Relaxed structures: GeSi3

Biaxial strain was applied to GeSi3 in the (0001) plane. Positive strain is tensile. Indices refer to the conventional cell of the ordered crystal (R3m). On the cubic axes of the simpler crystal in which Si and Ge aren't told apart, (0001) is of the type {111}. The atoms and the rest of the lattice relaxed, so that the only stress is the imposed one.

GeSi3 (R3m), +1.5% biaxial strain in the (0001) plane, relaxed in PBE (GPAW):
{"group": "R3m", "cell": {"a": 3.978, "c": 19.084}, "sites": [["Ge", "3a", 0, 0, 0.7495], ["Si", "3a", 0, 0, 0.2496], ["Si", "3a", 0, 0, 0.3737], ["Si", "3a", 0, 0, 0.8771]]}

GeSi3 (R3m), +3% biaxial strain in the (0001) plane, relaxed in PBE (GPAW):
{"group": "R3m", "cell": {"a": 4.037, "c": 18.985}, "sites": [["Ge", "3a", 0, 0, 0.7491], ["Si", "3a", 0, 0, 0.2493], ["Si", "3a", 0, 0, 0.3741], ["Si", "3a", 0, 0, 0.8775]]}

GeSi3 (R3m), +4.5% biaxial strain in the (0001) plane, relaxed in PBE (GPAW):
{"group": "R3m", "cell": {"a": 4.096, "c": 18.891}, "sites": [["Ge", "3a", 0, 0, 0.2514], ["Si", "3a", 0, 0, 0.1222], ["Si", "3a", 0, 0, 0.6255], ["Si", "3a", 0, 0, 0.751]]}

GeSi3 (R3m), +4.5% biaxial strain in the (0001) plane, other dimensions held, relaxed in PBE (GPAW):
{"group": "R3m", "cell": {"a": 4.096, "c": 19.193}, "sites": [["Ge", "3a", 0, 0, 0.251], ["Si", "3a", 0, 0, 0.1225], ["Si", "3a", 0, 0, 0.6259], ["Si", "3a", 0, 0, 0.7506]]}
